Cubic K4Ba4Hg4BiSb3 from first principles

This crystal was modelled from RbBaHgBi (F-43m) by replacing Rb by K, then replacing 75% of the Bi by Sb in an ordered pattern.

The geometry is from HSE06 (our DFT code, 420 eV cutoff) under symmetry constraints. Values from r2SCAN (our DFT code) and the machine-learned potential SevenNet-l3i5 follow a separate relaxation.

Computing times, on virtual CPUs of a shared AMD EPYC server
Method | k-points | One run
HSE06 (our DFT code) | 3×3×3 | 86 s on 4 CPUs
r2SCAN (our DFT code) | 3×3×3 | 49 s on 2 CPUs
MN15-L (VASP) | 3×3×3 | not given
r2SCAN+D3(BJ) (GPAW) | 3×3×3 | not given
DD-r2SCANH (our DFT code) | 2×2×2 | 70 s on 2 CPUs
SevenNet-l3i5 | n/a | under 1 s on 1 CPU
One run is the wall time to compute the 16-atom cell from scratch, at fixed geometry with those k-points, plus any analysis of its bands, orbitals and charges, which differs between methods. One run of DD-r2SCANH (our DFT code) leaves out the run for its permittivity.

Spin-orbit coupling is left out of the properties listed below, though the crystal holds Bi, Hg and Sb. A review of the runs doubts the band gap from HSE06 (our DFT code), r2SCAN (our DFT code), r2SCAN+D3(BJ) (GPAW) and DD-r2SCANH (our DFT code), as the k-points may have missed a band edge, or a crossing of bands.

Property | Method and value
Band gap (eV) | HSE06 gives 1.27, r2SCAN gives 1.12
Formation energy (eV/atom) | HSE06 gives −0.738, r2SCAN gives −0.807, SevenNet-l3i5 gives −0.632
Volume per atom (Å³) | HSE06 gives 36.65, r2SCAN gives 36.25, SevenNet-l3i5 gives 38.44
Bulk modulus (GPa) | SevenNet-l3i5 gives 19
Harmonic-mean hole mass (m_e) | HSE06 gives 0.31, r2SCAN gives 0.34

In HSE06 the gap is indirect. PBEsol in our DFT code disagrees on the band gap, giving 0.73 eV.

At 0 K, PBEsol in our DFT code finds a vibration that is very soft or unstable.

The crystal is cubic (P-43m). Its primitive cell in POSCAR format:
K4Ba4Hg4BiSb3
1.0
0 -8.3698 0
-8.3698 0 0
0 0 -8.3698
K Ba Hg Sb Bi
4 4 4 3 1
Direct
0.9991 0.9991 0.0009
0.9991 0.5009 0.4991
0.5009 0.9991 0.4991
0.5009 0.5009 0.0009
0.5018 0.5018 0.4982
0.5018 0.9982 0.0018
0.9982 0.5018 0.0018
0.9982 0.9982 0.4982
0.25 0.25 0.25
0.25 0.75 0.75
0.75 0.25 0.75
0.75 0.75 0.25
0.75 0.75 0.75
0.75 0.25 0.25
0.25 0.75 0.25
0.25 0.25 0.75